Relaxed structures: Li11Mg

One point defect at a time was put into Li11Mg: Mg-on-Li antisite (site 1 of 6); Mg vacancy; B interstitial. The perfect cell has 48 atoms. Its lattice was held, and the atoms relaxed.

Li11Mg (P-6m2), relaxed in PBEsol (GPAW):
{"group": "P-6m2", "cell": {"a": 3.051, "c": 30.658}, "sites": [["Li", "1c", "1/3", "2/3", 0], ["Li", "2g", 0, 0, 0.0831], ["Li", "2g", 0, 0, 0.2494], ["Li", "2g", 0, 0, 0.4161], ["Li", "2h", "1/3", "2/3", 0.1663], ["Li", "2h", "1/3", "2/3", 0.3327], ["Mg", "1d", "1/3", "2/3", 0.5]]}

A neutral Mg-on-Li antisite (site 1 of 6) in Li11Mg (P-6m2), 48-atom cell, relaxed in PBEsol (GPAW):
{"group": "P3m1", "cell": {"a": 6.102, "c": 30.658}, "sites": [["Li", "1a", 0, 0, 0.0832], ["Li", "1a", 0, 0, 0.2494], ["Li", "1a", 0, 0, 0.416], ["Li", "1a", 0, 0, 0.5836], ["Li", "1a", 0, 0, 0.9172], ["Li", "1c", "2/3", "1/3", 0], ["Li", "1c", "2/3", "1/3", 0.1663], ["Li", "1c", "2/3", "1/3", 0.3327], ["Li", "1c", "2/3", "1/3", 0.6678], ["Li", "1c", "2/3", "1/3", 0.8332], ["Li", "3d", 0, 0.5, 0.2494], ["Li", "3d", 0.0002, 0.5001, 0.5839], ["Li", "3d", 0.0003, 0.5001, 0.9168], ["Li", "3d", 0.0014, 0.5007, 0.7506], ["Li", "3d", 0.1663, 0.3327, 0.8335], ["Li", "3d", 0.1664, 0.3329, 0.6675], ["Li", "3d", 0.1667, 0.3334, 0.3327], ["Li", "3d", 0.1668, 0.3335, 0.1663], ["Li", "3d", 0.1668, 0.3335, 0.0002], ["Li", "3d", 0.5001, 0.0001, 0.0832], ["Li", "3d", 0.5001, 0.0001, 0.4161], ["Mg", "1a", 0, 0, 0.7504], ["Mg", "1c", "2/3", "1/3", 0.5], ["Mg", "3d", 0.1667, 0.3334, 0.4999]]}

A neutral Mg vacancy in Li11Mg (P-6m2), 48-atom cell, relaxed in PBEsol (GPAW):
{"group": "P-6m2", "cell": {"a": 6.102, "c": 30.658}, "sites": [["Li", "1a", 0, 0, 0], ["Li", "2g", 0, 0, 0.1667], ["Li", "2g", 0, 0, 0.3335], ["Li", "2h", "1/3", "2/3", 0.083], ["Li", "2h", "1/3", "2/3", 0.2495], ["Li", "2h", "1/3", "2/3", 0.4154], ["Li", "3j", 0.5001, 0.0001, 0], ["Li", "6n", 0.0002, 0.5001, 0.3328], ["Li", "6n", 0.3327, 0.1663, 0.2497], ["Li", "6n", 0.3331, 0.1665, 0.0832], ["Li", "6n", 0.3338, 0.1669, 0.4169], ["Li", "6n", 0.5, 0.0001, 0.1665], ["Mg", "3k", 0.0026, 0.5013, 0.5]]}

A neutral B interstitial in Li11Mg (P-6m2), 48-atom cell, relaxed in PBEsol (GPAW):
{"group": "P3m1", "cell": {"a": 6.102, "c": 30.658}, "sites": [["B", "1c", "2/3", "1/3", 0.5472], ["Li", "1a", 0, 0, 0.1661], ["Li", "1a", 0, 0, 0.3303], ["Li", "1a", 0, 0, 0.6709], ["Li", "1a", 0, 0, 0.8336], ["Li", "1a", 0, 0, 0], ["Li", "1b", "1/3", "2/3", 0.0829], ["Li", "1b", "1/3", "2/3", 0.248], ["Li", "1b", "1/3", "2/3", 0.4167], ["Li", "1b", "1/3", "2/3", 0.5812], ["Li", "1b", "1/3", "2/3", 0.7511], ["Li", "1b", "1/3", "2/3", 0.9172], ["Li", "3d", 0.0002, 0.5001, 0.8345], ["Li", "3d", 0.0012, 0.5006, 0], ["Li", "3d", 0.0013, 0.5007, 0.3322], ["Li", "3d", 0.0032, 0.5016, 0.6678], ["Li", "3d", 0.3257, 0.1629, 0.587], ["Li", "3d", 0.3289, 0.1645, 0.4141], ["Li", "3d", 0.3318, 0.1659, 0.917], ["Li", "3d", 0.3322, 0.1661, 0.0827], ["Li", "3d", 0.3353, 0.1676, 0.2485], ["Li", "3d", 0.3362, 0.1681, 0.7516], ["Li", "3d", 0.5002, 0.0003, 0.1655], ["Mg", "1a", 0, 0, 0.4996], ["Mg", "3d", 0.0009, 0.5005, 0.4983]]}
